Relaxed structures: PtFe

One point defect at a time was put into PtFe: Fe vacancy; Pt vacancy. The perfect cell has 32 atoms. Its lattice was held, and the atoms relaxed.

PtFe (C2/m), spin-polarized, relaxed in PBE:
{"group": "C2/m", "cell": {"a": 4.725, "b": 2.728, "c": 4.656, "beta": 109.78}, "sites": [["Fe", "2a", 0, 0, 0], ["Pt", "2d", 0, 0.5, 0.5]]}

A neutral Fe vacancy in PtFe (C2/m), 32-atom cell, spin-polarized, relaxed in PBE:
{"group": "R-3m", "cell": {"a": 10.912, "c": 13.143}, "sites": [["Fe", "9e", 0, 0.5, 0], ["Fe", "18f", 0, 0.2512, 0], ["Fe", "18h", 0.0836, 0.1672, 0.667], ["Pt", "3b", 0, 0, 0.5], ["Pt", "9d", 0, 0.5, 0.5], ["Pt", "18g", 0, 0.2499, 0.5], ["Pt", "18h", 0.0829, 0.1658, 0.1643]]}

A neutral Pt vacancy in PtFe (C2/m), 32-atom cell, spin-polarized, relaxed in PBE:
{"group": "R-3m", "cell": {"a": 10.912, "c": 13.143}, "sites": [["Fe", "3a", 0, 0, 0], ["Fe", "9e", 0, 0.5, 0], ["Fe", "18f", 0, 0.2504, 0], ["Fe", "18h", 0.082, 0.164, 0.6638], ["Pt", "9d", 0, 0.5, 0.5], ["Pt", "18g", 0, 0.2449, 0.5], ["Pt", "18h", 0.0839, 0.1677, 0.1674]]}
